Relaxed structures: UV2O6

Films of UV2O6 with (11-20) faces were cut to different thicknesses. Each has the bulk's composition, and bare surfaces. Indices refer to the conventional cell of the ordered crystal (P-31m). The in-plane lattice was held at the bulk's, and all atoms relaxed.

The (11-20) surface of UV2O6 (P-31m), 4.9 Å film, spin-polarized, relaxed in PBEsol:
18
Lattice="4.8077 0 0 0 8.5338 0 0 0 17.17" pbc="T T F"
O 1.168 2.744 6.722
O 1.168 5.789 6.722
O 0.798 0 7.392
O 3.153 0 7.637
V 1.998 1.506 7.667
V 1.998 7.027 7.667
O 3.568 2.664 7.815
O 3.568 5.87 7.815
U 0.23 4.267 7.87
U 4.577 0 9.3
O 1.239 1.603 9.355
O 1.239 6.931 9.355
V 2.81 2.76 9.503
O 1.655 4.267 9.533
V 2.81 5.773 9.503
O 4.01 4.267 9.778
O 3.64 1.522 10.448
O 3.64 7.011 10.448

The (11-20) surface of UV2O6 (P-31m), 4.9 Å film, spin-polarized, relaxed in r2SCAN (doubtful):
18
Lattice="4.8037 0 0 0 8.618 0 0 0 17.17" pbc="T T F"
O 1.283 2.726 6.63
O 1.283 5.892 6.63
O 0.854 0 7.33
V 1.966 1.499 7.612
V 1.966 7.119 7.612
U 0.164 4.309 7.733
O 3.153 0 7.821
O 3.585 2.561 7.899
O 3.585 6.057 7.899
O 1.219 1.748 9.271
O 1.651 4.309 9.349
O 1.219 6.87 9.271
U 4.639 0 9.437
V 2.838 2.81 9.558
V 2.838 5.808 9.558
O 3.949 4.309 9.84
O 3.521 1.583 10.54
O 3.521 7.035 10.54

The (11-20) surface of UV2O6 (P-31m), 7.4 Å film, spin-polarized, relaxed in PBEsol:
27
Lattice="4.8077 0 0 0 8.5338 0 0 0 19.6334" pbc="T T F"
O 2.043 0 6.325
O 1.205 2.746 6.59
O 1.205 5.788 6.59
V 2.265 1.444 7.387
U 0.066 4.267 7.367
V 2.265 7.09 7.387
O 3.466 2.761 8.091
O 3.466 5.773 8.091
O 3.556 0 8.212
O 1.305 1.497 8.955
O 1.305 7.037 8.955
O 1.277 4.267 9.105
U 0 0 9.817
V 2.404 2.865 9.817
V 2.404 5.669 9.817
O 3.531 4.267 10.528
O 3.503 1.497 10.678
O 3.503 7.037 10.678
O 1.252 0 11.422
O 1.341 2.761 11.543
O 1.341 5.773 11.543
V 2.543 1.444 12.246
V 2.543 7.09 12.246
U 4.741 4.267 12.266
O 3.603 2.746 13.043
O 3.603 5.788 13.043
O 2.764 0 13.308

The (11-20) surface of UV2O6 (P-31m), 9.9 Å film, spin-polarized, relaxed in PBEsol:
36
Lattice="4.8077 0 0 0 8.5338 0 0 0 22.0969" pbc="T T F"
O 1.949 0 6.36
O 1.213 2.75 6.588
O 1.213 5.784 6.588
V 2.242 1.433 7.414
U 0.083 4.267 7.361
V 2.242 7.101 7.414
O 3.482 2.741 8.055
O 3.482 5.793 8.055
O 3.504 0 8.199
O 1.274 1.483 8.968
O 1.345 4.267 9.049
O 1.274 7.051 8.968
V 2.454 2.855 9.78
V 2.454 5.679 9.78
U 4.738 0 9.862
O 3.581 4.267 10.5
O 3.459 1.483 10.7
O 3.459 7.05 10.7
O 1.348 2.783 11.396
O 1.348 5.75 11.396
O 1.226 0 11.597
U 0.07 4.267 12.235
V 2.353 1.412 12.317
V 2.353 7.122 12.317
O 3.463 0 13.047
O 3.534 2.784 13.129
O 3.534 5.75 13.129
O 1.304 4.267 13.898
O 1.325 1.526 14.041
O 1.325 7.008 14.041
U 4.725 0 14.736
V 2.565 2.834 14.683
V 2.565 5.7 14.683
O 3.595 1.517 15.509
O 3.595 7.017 15.509
O 2.858 4.267 15.737

The (11-20) surface of UV2O6 (P-31m), 9.9 Å film, spin-polarized, relaxed in r2SCAN:
36
Lattice="4.8037 0 0 0 8.618 0 0 0 22.0969" pbc="T T F"
O 1.924 0 6.369
O 1.282 2.797 6.519
O 1.282 5.821 6.519
U 0.14 4.309 7.286
V 2.308 1.457 7.37
V 2.308 7.161 7.37
O 3.532 2.735 7.997
O 3.532 5.883 7.997
O 3.538 0 8.196
O 1.302 1.497 8.927
O 1.302 7.121 8.927
O 1.38 4.309 9.003
V 2.446 2.84 9.747
V 2.446 5.778 9.747
U 4.755 0 9.884
O 3.535 4.309 10.47
O 3.476 1.531 10.704
O 3.476 7.087 10.704
O 1.327 2.778 11.393
O 1.327 5.84 11.393
O 1.269 0 11.626
U 0.049 4.309 12.213
V 2.357 1.469 12.35
V 2.357 7.149 12.35
O 3.424 0 13.093
O 3.502 2.812 13.17
O 3.502 5.806 13.17
O 1.266 4.309 13.901
O 1.271 1.574 14.1
O 1.271 7.045 14.1
V 2.496 2.852 14.726
V 2.496 5.766 14.726
U 4.664 0 14.81
O 3.522 1.512 15.578
O 3.522 7.106 15.578
O 2.88 4.309 15.728
